Relaxed structures: CdGeP2

In CdGeP2, one Cd atom in 8 was replaced by Be or Gd. All runs used one cell of 32 atoms, in which the atoms and the lattice relaxed.

Be substituting for Cd in CdGeP2 (I-42d), 1 in 8, relaxed in r2SCAN (VASP):
{"group": "I-4", "cell": {"a": 8.037, "c": 21.648}, "sites": [["Be", "2b", 0, 0, 0.5], ["Cd", "2a", 0, 0, 0], ["Cd", "2c", 0, 0.5, 0.25], ["Cd", "2d", 0, 0.5, 0.75], ["Cd", "8g", 0.2416, 0.7524, 0.3768], ["Ge", "4e", 0, 0, 0.2464], ["Ge", "4f", 0, 0.5, 0.5016], ["Ge", "8g", 0.2436, 0.7555, 0.6231], ["P", "8g", 0.0151, 0.7688, 0.689], ["P", "8g", 0.0153, 0.2668, 0.9363], ["P", "8g", 0.017, 0.2449, 0.4451], ["P", "8g", 0.0181, 0.7617, 0.1843]]}

Be substituting for Cd in CdGeP2 (I-42d), 1 in 8, relaxed in PBEsol (VASP):
{"group": "I-4", "cell": {"a": 7.984, "c": 21.626}, "sites": [["Be", "2b", 0, 0, 0.5], ["Cd", "2a", 0, 0, 0], ["Cd", "2c", 0, 0.5, 0.25], ["Cd", "2d", 0, 0.5, 0.75], ["Cd", "8g", 0.2406, 0.7528, 0.377], ["Ge", "4e", 0, 0, 0.2461], ["Ge", "4f", 0, 0.5, 0.5016], ["Ge", "8g", 0.2435, 0.7557, 0.623], ["P", "8g", 0.0134, 0.2651, 0.9362], ["P", "8g", 0.0135, 0.7675, 0.689], ["P", "8g", 0.0159, 0.2429, 0.4455], ["P", "8g", 0.0163, 0.7599, 0.1841]]}
